Computed properties of Ni2AlIn (Pmma)

Ni2AlIn was built from NiIn (P6/mmm) by making a 2 + 2 superlattice of In and Al (11-20) planes.

Method
The geometry is from r2SCAN (500 eV cutoff) under symmetry constraints. Values from the hybrid HSE06 and the machine-learned potential MACE-MPA-0 follow a separate relaxation.

Computing times, on virtual CPUs of a shared AMD EPYC server
Method | k-points | One run
r2SCAN | 8×4×3 | 2.4 min on 2 CPUs
r2SCAN (second run) | 8×4×3 | 3.4 min on 6 CPUs
HSE06 | 8×4×3 | 5.2 min on 12 CPUs
MACE-MPA-0 | n/a | under 1 s on 1 CPU
One run is the wall time to compute the 24-atom cell from scratch, at fixed geometry with those k-points, plus any analysis of its bands, orbitals and charges, which differs between methods.

The properties listed below are for a state with no moment on Ni. HSE06 tends to make a metal's bands too wide and its moments too large, so a GGA is often nearer to measurement. The density of states is a broadened average over interpolated bands, and can be 20% or more from the value at the Fermi level itself.

Structure
Orthorhombic, Pmma (No. 51), with a = 8.738 Å, b = 4.155 Å, c = 10.197 Å
Ni 2c (0, 0, 1/2), 2a (0, 0, 0), 4i (0.001, 0, 0.2648), 2e (1/4, 0, 0.6141), 2e (1/4, 0, 0.1377)
Al 2e (1/4, 0, 0.3790), 4j (0.090, 1/2, 0.6120)
In 2e (3/4, 0, 0.1285), 4j (0.074, 1/2, 0.1360)

Properties
Method | Formation energy (eV/atom) | Volume per atom (Å³) | Bulk modulus (GPa) | Density of states within 0.4 eV of E_F (states/eV per atom)
r2SCAN | −0.334 | 15.43 | n/a | 0.44
HSE06 | −0.356 | 15.43 | n/a | 0.32
MACE-MPA-0 | −0.296 | 15.99 | 103 | n/a

It has no band gap in r2SCAN, and the states at the Fermi level are mainly Ni d and In p. It has none in HSE06 either.

Stability
At 0 K, PBEsol in a DFT program finds no imaginary vibration at the zone centre.